Relaxed structures from a DFT study of SiGe (F-43m) with Bi on 1.56% of the Si sites (3.7×10²⁰ cm⁻³); ordered alloy, periodic array of neutral dopants, at the undoped r2SCAN lattice

They can include metastable forms, forms that only their symmetry keeps from distorting, and reference structures, such as a clean host or a free molecule. Many lattices were held, and may come from another functional.

A doped cell (1 Bi, 64 Ge and 63 Si atoms), relaxed in r2SCAN on the undoped crystal's lattice:
128
Lattice="0 11.0936 11.0936 11.0936 0 11.0936 11.0936 11.0936 0" pbc="T T T"
Ge 0 0 0
Ge 2.775 2.773 0.001
Ge 5.546 5.548 0.003
Ge 8.32 8.319 0.001
Si 1.389 1.384 1.384
Si 4.161 4.159 1.388
Si 6.935 6.933 1.388
Si 9.71 9.704 1.384
Ge 2.775 0.001 2.773
Ge 0.01 2.775 2.775
Ge 5.547 2.774 2.774
Ge 2.777 5.548 2.772
Ge 8.32 5.546 2.774
Ge 5.546 8.317 2.772
Ge 11.092 8.319 2.773
Ge 8.319 11.083 2.775
Si 9.748 12.439 4.147
Si 4.161 1.388 4.159
Si 1.395 4.16 4.16
Si 6.933 4.16 4.16
Si 4.161 6.933 4.161
Si 9.706 6.933 4.159
Si 6.933 9.698 4.16
Si 12.48 9.707 4.154
Ge 5.546 0.003 5.548
Ge 2.777 2.772 5.548
Ge 8.32 2.774 5.546
Ge 0.01 5.545 5.545
Ge 5.547 5.546 5.546
Ge 11.09 5.548 5.548
Ge 2.775 8.319 5.547
Ge 8.321 8.317 5.548
Ge 5.548 11.083 5.545
Ge 13.848 8.339 5.552
Ge 11.112 11.075 5.552
Ge 8.479 13.709 5.705
Si 6.935 1.388 6.933
Si 4.161 4.161 6.933
Si 9.706 4.159 6.933
Si 1.389 6.936 6.936
Si 6.932 6.933 6.933
Si 12.477 6.933 6.933
Si 4.157 9.704 6.936
Si 9.707 9.703 6.933
Si 15.254 9.71 6.933
Si 12.484 12.481 6.933
Si 6.921 12.439 6.974
Si 9.748 15.267 6.974
Ge 8.32 0.001 8.319
Ge 5.546 2.772 8.317
Ge 11.092 2.773 8.319
Ge 2.775 5.547 8.319
Ge 8.321 5.548 8.317
Ge 13.848 5.552 8.339
Ge 0 8.32 8.32
Ge 5.547 8.319 8.319
Ge 11.094 8.32 8.32
Ge 16.635 8.339 8.339
Ge 2.773 11.093 8.32
Ge 8.326 11.075 8.339
Ge 13.867 11.094 8.32
Ge 5.548 13.869 8.331
Ge 11.112 13.861 8.339
Ge 8.319 16.639 8.331
Si 9.71 1.384 9.704
Si 6.933 4.16 9.698
Si 12.48 4.154 9.707
Si 4.157 6.936 9.704
Si 9.707 6.933 9.703
Si 15.254 6.933 9.71
Si 1.387 9.707 9.707
Si 6.927 9.707 9.707
Si 12.48 9.707 9.707
Si 18.033 9.707 9.707
Si 4.157 12.478 9.71
Si 9.707 12.481 9.71
Si 15.254 12.481 9.703
Si 6.933 15.254 9.716
Si 12.48 15.26 9.707
Si 9.71 18.03 9.71
Ge 8.319 2.775 11.083
Ge 5.548 5.545 11.083
Ge 11.112 5.552 11.075
Ge 2.773 8.32 11.093
Ge 8.326 8.339 11.075
Ge 13.867 8.32 11.094
Ge 5.547 11.095 11.095
Ge 11.094 11.094 11.094
Ge 16.635 11.075 11.075
Ge 8.321 13.866 11.097
Ge 13.848 13.861 11.075
Ge 11.092 16.64 11.095
Si 9.748 4.147 12.439
Si 6.921 6.974 12.439
Si 18.04 12.439 12.439
Si 15.213 15.267 12.439
Si 12.484 6.933 12.481
Si 4.157 9.71 12.478
Si 9.707 9.71 12.481
Si 15.254 9.703 12.481
Si 6.932 12.481 12.481
Si 12.477 12.481 12.481
Si 9.706 15.255 12.481
Si 12.478 18.03 12.478
Ge 8.479 5.705 13.709
Ge 16.482 13.709 13.709
Ge 5.548 8.331 13.869
Ge 11.112 8.339 13.861
Ge 8.321 11.097 13.866
Ge 13.848 11.075 13.861
Ge 11.09 13.866 13.866
Ge 13.857 16.639 13.869
Si 15.213 18.068 15.241
Si 9.748 6.974 15.267
Si 6.933 9.716 15.254
Si 12.48 9.707 15.26
Si 15.213 12.439 15.267
Si 9.706 12.481 15.255
Si 12.472 15.254 15.254
Bi 18.027 15.254 15.254
Ge 8.319 8.331 16.639
Ge 11.092 11.095 16.64
Ge 13.857 13.869 16.639
Ge 16.482 16.799 16.799
Si 9.71 9.71 18.03
Si 12.478 12.478 18.03
Si 15.213 15.241 18.068
Si 18.04 18.068 18.068
